Crystal record: MnZnTi2O6 (R3)

The starting structure is that of MnTiO3 (R-3), with half of the Mn replaced by Zn in one ordered arrangement.

Method
PBE: plane-wave DFT (GPAW), gave the structure
PBEsol+U: local-orbital DFT (SIESTA; U = 4 eV on Mn 3d, U = 2.5 eV on Ti 3d), at the PBE geometry
MACE-MPA-0: machine-learned potential, relaxed for itself

Computing times, on virtual CPUs of a shared server
Method | k-points | One run
PBE (GPAW) | 6×6×6 | 2.3 min on 8 CPUs
PBEsol+U (SIESTA) | 6×6×6 | not given
MACE-MPA-0 | n/a | under 1 s on 1 CPU
One run is the wall time to compute the 10-atom cell from scratch, at fixed geometry with those k-points, plus any analysis of its bands, orbitals and charges, which differs between methods.

The formation energy's elemental references include antiferromagnetic fcc Mn. The spins were started parallel, and another order may lie lower.

Properties
Property | Method and value
Band gap (eV) | PBE gives 1.12, PBEsol+U gives 2.25
Formation energy (eV/atom) | PBE gives −2.363
Spin moment per atom (μB) | PBE gives 0.50, PBEsol+U gives 0.50
Volume per atom (Å³) | PBE gives 10.82, MACE-MPA-0 gives 11.07
Bulk modulus (GPa) | MACE-MPA-0 gives 175

In PBE the valence edge is mainly Mn d; the conduction edge is mainly Ti d.

Experiment
A sample of this composition has been made, with a cell that fits R-3 (Mitchell et al., 2004).

Stability
At 0 K, MACE-MPA-0 finds no imaginary vibration in a supercell of 80 atoms.

Structure
The crystal is trigonal, R3 (No. 146, hexagonal axes), with a = 5.143 Å, c = 14.178 Å. Its sites are O 9b (0.3493, 0.3091, 0.0886), 9b (0.3176, 0.0209, 0.2458); Ti 3a (0, 0, 0.8534), 3a (0, 0, 0.1464); Mn 3a (0, 0, 0.3583); Zn 3a (0, 0, 0.6386). Ti has 6 O at 1.89 to 2.12 Å; Mn has 6 O at 2.09 to 2.25 Å; Zn has 6 O at 2.05 to 2.28 Å.